In2BrClF2 (P-1)

In2BrClF2 was derived from InClF (C2/m) by replacing 50% of the Cl by Br in an ordered pattern.

Method
VASP relaxed the cell in HSE06+D3, with PBE PAW potentials (F, Cl, Br, In_d), a 520 eV cutoff, Gaussian smearing of 0.02 eV, 25% exact exchange screened at 0.2 1/Å, and energies, forces and stresses corrected to twice the k-points along each axis by r2SCAN's change. A copy was also relaxed with r2SCAN+D3(BJ) (VASP) and the machine-learned potential PET-MAD-S 1.6+D3(BJ).

Computing times, on virtual CPUs of a shared Intel Xeon server
Method | k-points | One run
HSE06+D3 (VASP) | 2×2×2 | 5 min on 12 CPUs
r2SCAN+D3(BJ) (VASP) | 5×4×4 | 3.6 min on 16 CPUs
PBE0 (VASP) | 3×3×2 | 5 min on 16 CPUs
PET-MAD-S 1.6+D3(BJ) | n/a | under 1 s on 1 CPU
One run is the wall time to compute the 12-atom cell from scratch, at fixed geometry with those k-points, plus any analysis of its bands, orbitals and charges, which differs between methods. Semilocal runs correct the energies, forces and stresses of HSE06+D3 (VASP) for a coarse k-mesh, and a single run's time leaves them out.

The formation energy's elemental references include the Br2 molecule. HSE06+D3 (VASP): In tests on layered crystals, this functional mostly had a layer's own lattice within 1%, but put the layers 2 to 3% too far apart. The HSE06+D3 k-mesh is coarse, which can put its gap about 0.1 eV off.

Structure
data_In2BrClF2
_symmetry_space_group_name_H-M 'P-1'
_symmetry_Int_Tables_number 2
_cell_length_a 5.543
_cell_length_b 7.572
_cell_length_c 8.385
_cell_angle_alpha 63.79
_cell_angle_beta 83.83
_cell_angle_gamma 70.03
loop_
_atom_site_label
_atom_site_fract_x
_atom_site_fract_y
_atom_site_fract_z
F1 0.6361 0.0497 0.0809
F2 0.6351 0.5559 0.0756
Br1 0.2616 0.2668 0.3455
Cl1 0.2712 0.7731 0.323
In1 0.2316 0.1433 0.0962
In2 0.2313 0.648 0.094

Properties
Property | HSE06+D3 | r2SCAN+D3(BJ) | PET-MAD-S 1.6+D3(BJ)
Band gap (eV) | 3.36 | 2.71 | n/a
Formation energy (eV/atom) | n/a | −1.867 | −1.862
Volume per atom (Å³) | 24.70 | 23.91 | 24.10
Bulk modulus (GPa) | n/a | n/a | 18
Harmonic-mean electron mass (m_e) | n/a | 0.658 | n/a

In HSE06+D3 the gap is direct in this ordered cell.

Stability
At 0 K, PET-MAD-S 1.6+D3(BJ) finds no imaginary vibration in a supercell of 24 atoms.